Relaxed structures: ZrNiGa

Films of ZrNiGa with (10-10) faces were cut to different thicknesses. Each has the bulk's composition, and bare surfaces. The in-plane lattice was held at the bulk's, and all atoms relaxed.

The (10-10) surface of ZrNiGa (P-62m), 5.9 Å film, relaxed in r2SCAN:
9
Lattice="6.8537 0 0 0 3.4395 0 0 0 17.758" pbc="T T F"
Zr 2.029 0 6.636
Ni 0.022 1.72 7.039
Ga 4.341 1.72 7.203
Ni 3.401 0 8.879
Zr 6.124 0 8.879
Ga 1.678 1.72 8.879
Ga 4.341 1.72 10.555
Ni 0.022 1.72 10.719
Zr 2.029 0 11.122

The (10-10) surface of ZrNiGa (P-62m), 5.9 Å film, relaxed in PBEsol:
9
Lattice="6.8074 0 0 0 3.4199 0 0 0 17.758" pbc="T T F"
Zr 2.002 0 6.655
Ni 0.02 1.71 7.043
Ga 4.315 1.71 7.215
Ni 3.387 0 8.879
Zr 6.099 0 8.879
Ga 1.666 1.71 8.879
Ga 4.315 1.71 10.543
Ni 0.02 1.71 10.715
Zr 2.002 0 11.103

The (10-10) surface of ZrNiGa (P-62m), 11.8 Å film, relaxed in r2SCAN:
18
Lattice="6.8537 0 0 0 3.4395 0 0 0 23.6534" pbc="T T F"
Zr 2.039 0 6.618
Ni 0.052 1.72 6.991
Ga 4.347 1.72 7.178
Zr 6.152 0 8.793
Ni 3.411 0 8.863
Ga 1.656 1.72 8.917
Ga 4.305 1.72 10.393
Ni 6.84 1.72 10.824
Zr 2.039 0 11.278
Zr 5.466 0 12.375
Ni 3.414 1.72 12.829
Ga 0.878 1.72 13.261
Ga 5.083 1.72 14.736
Ni 6.838 0 14.79
Zr 2.726 0 14.86
Ga 0.92 1.72 16.476
Ni 3.478 1.72 16.662
Zr 5.466 0 17.035

The (10-10) surface of ZrNiGa (P-62m), 11.8 Å film, relaxed in PBEsol:
18
Lattice="6.8074 0 0 0 3.4199 0 0 0 23.6534" pbc="T T F"
Zr 2.009 0 6.652
Ni 0.043 1.71 7.019
Ga 4.314 1.71 7.204
Zr 6.116 0 8.817
Ni 3.395 0 8.886
Ga 1.644 1.71 8.936
Ga 4.283 1.71 10.408
Ni 6.798 1.71 10.833
Zr 2.031 0 11.28
Zr 5.434 0 12.374
Ni 3.394 1.71 12.82
Ga 0.879 1.71 13.245
Ga 5.048 1.71 14.717
Zr 2.713 0 14.837
Ni 6.799 0 14.768
Ga 0.91 1.71 16.449
Ni 3.447 1.71 16.634
Zr 5.413 0 17.001

The (10-10) surface of ZrNiGa (P-62m), 17.7 Å film, relaxed in r2SCAN:
27
Lattice="6.8537 0 0 0 3.4395 0 0 0 29.5487" pbc="T T F"
Zr 2.033 0 6.587
Ni 0.051 1.72 6.968
Ga 4.346 1.72 7.159
Ni 3.412 0 8.837
Zr 6.152 0 8.767
Ga 1.657 1.72 8.89
Ga 4.316 1.72 10.37
Ni 6.85 1.72 10.813
Zr 2.049 0 11.236
Zr 5.466 0 12.364
Ni 3.42 1.72 12.801
Ga 0.878 1.72 13.238
Zr 2.762 0 14.774
Ni 6.851 0 14.774
Ga 5.077 1.72 14.774
Ga 0.878 1.72 16.311
Ni 3.42 1.72 16.747
Zr 5.466 0 17.185
Zr 2.049 0 18.313
Ni 6.85 1.72 18.736
Ga 4.316 1.72 19.179
Ni 3.412 0 20.712
Ga 1.657 1.72 20.659
Zr 6.152 0 20.782
Ga 4.346 1.72 22.39
Ni 0.051 1.72 22.581
Zr 2.033 0 22.962

The (10-10) surface of ZrNiGa (P-62m), 17.7 Å film, relaxed in PBEsol:
27
Lattice="6.8074 0 0 0 3.4199 0 0 0 29.5487" pbc="T T F"
Zr 2.005 0 6.641
Ni 0.043 1.71 7.017
Ga 4.313 1.71 7.206
Zr 6.116 0 8.812
Ni 3.395 0 8.881
Ga 1.645 1.71 8.93
Ga 4.292 1.71 10.405
Ni 6.805 1.71 10.839
Zr 2.038 0 11.261
Zr 5.431 0 12.382
Ni 3.398 1.71 12.813
Ga 0.876 1.71 13.245
Zr 2.744 0 14.774
Ni 6.806 0 14.774
Ga 5.04 1.71 14.774
Ga 0.876 1.71 16.304
Ni 3.398 1.71 16.735
Zr 5.431 0 17.166
Zr 2.038 0 18.287
Ni 6.805 1.71 18.709
Ga 4.292 1.71 19.143
Ga 1.645 1.71 20.619
Ni 3.395 0 20.668
Zr 6.116 0 20.736
Ga 4.313 1.71 22.343
Ni 0.043 1.71 22.532
Zr 2.005 0 22.908
